Relaxed structures: NbMoN

One point defect at a time was put into NbMoN: Nb vacancy; Nb interstitial. The perfect cell has 27 atoms. Its lattice was held, and the atoms relaxed.

NbMoN (P3m1), relaxed in r2SCAN (VASP):
{"group": "P3m1", "cell": {"a": 3.086, "c": 4.716}, "sites": [["Mo", "1b", "1/3", "2/3", 0.7485], ["N", "1a", 0, 0, 0.505], ["Nb", "1c", "2/3", "1/3", 0.2466]]}

A neutral Nb vacancy in NbMoN (P3m1), 27-atom cell, relaxed in r2SCAN (VASP):
{"group": "R3m", "cell": {"a": 9.259, "c": 14.148}, "sites": [["Mo", "9b", 0.2123, 0.4245, 0.973], ["Mo", "9b", 0.2178, 0.1089, 0.9765], ["Mo", "9b", 0.2202, 0.4404, 0.3034], ["N", "9b", 0.1062, 0.2123, 0.0591], ["N", "9b", 0.1098, 0.5549, 0.0522], ["N", "9b", 0.1106, 0.2212, 0.7205], ["Nb", "3a", 0, 0, 0.4662], ["Nb", "3a", 0, 0, 0.8086], ["Nb", "18c", 0.0023, 0.3292, 0.1387]]}

A neutral Nb vacancy in NbMoN (P3m1), 27-atom cell, relaxed in PBEsol (VASP):
{"group": "R3m", "cell": {"a": 9.245, "c": 13.949}, "sites": [["Mo", "9b", 0.2133, 0.4266, 0.9745], ["Mo", "9b", 0.217, 0.1085, 0.9766], ["Mo", "9b", 0.221, 0.4419, 0.3058], ["N", "9b", 0.1058, 0.2116, 0.0589], ["N", "9b", 0.1103, 0.5552, 0.3867], ["N", "9b", 0.1111, 0.2221, 0.3848], ["Nb", "3a", 0, 0, 0.4667], ["Nb", "3a", 0, 0, 0.8065], ["Nb", "18c", 0.0019, 0.3301, 0.1376]]}

A neutral Nb interstitial in NbMoN (P3m1), 27-atom cell, relaxed in r2SCAN (VASP):
28
Lattice="0 5.3459 4.7161 -4.6297 2.673 -4.7161 -4.6297 -2.673 4.7161" pbc="T T T"
N -4.679 2.525 -2.297
Nb -3.102 1.701 -1.209
Nb -4.629 4.369 -1.202
Nb -6.173 1.695 -0.984
Mo -1.543 2.714 0.528
Nb -1.543 0.324 1.09
Mo -3.585 3.826 1.058
Mo -6.173 3.61 1.182
Mo -4.74 6.134 1.159
Mo -7.729 0.861 1.307
Mo -4.617 0.861 1.307
N -6.173 -0.105 2.148
N -3.037 -0.148 2.419
N -7.728 2.695 2.39
N -4.618 2.695 2.39
N -3.156 5.283 2.411
N -1.543 2.516 2.538
N -6.173 5.272 2.539
Nb -4.614 -0.972 3.507
Nb -3.087 1.696 3.514
Nb -6.173 1.793 3.459
Nb -1.543 4.311 3.461
Nb -7.755 4.382 3.701
Nb -4.591 4.382 3.701
Mo -4.131 1.153 5.774
Mo -2.976 3.461 5.875
Mo -6.173 3.417 5.977
N -4.56 2.61 7.127

A neutral Nb interstitial in NbMoN (P3m1), 27-atom cell, relaxed in PBEsol (VASP):
28
Lattice="0 5.3374 4.6496 -4.6223 2.6687 -4.6496 -4.6223 -2.6687 4.6496" pbc="T T T"
N -4.663 2.538 -2.265
Nb -3.101 1.697 -1.203
Nb -4.62 4.367 -1.172
Nb -6.163 1.694 -0.993
Mo -1.541 2.708 0.534
Nb -1.541 0.338 1.082
Mo -3.563 3.804 1.065
Mo -6.163 3.598 1.194
Mo -4.717 6.128 1.174
Mo -7.732 0.852 1.275
Mo -4.594 0.852 1.275
N -6.163 -0.084 2.134
N -7.71 2.667 2.344
N -4.616 2.667 2.344
N -3.04 -0.131 2.384
N -3.13 5.278 2.367
N -1.541 2.484 2.512
N -6.163 5.272 2.478
Nb -4.603 -0.972 3.446
Nb -6.163 1.796 3.413
Nb -1.541 4.292 3.407
Nb -3.084 1.699 3.478
Nb -7.734 4.381 3.623
Nb -4.592 4.381 3.623
Mo -4.141 1.135 5.715
Mo -2.987 3.459 5.823
Mo -6.163 3.434 5.885
N -4.574 2.61 7.017
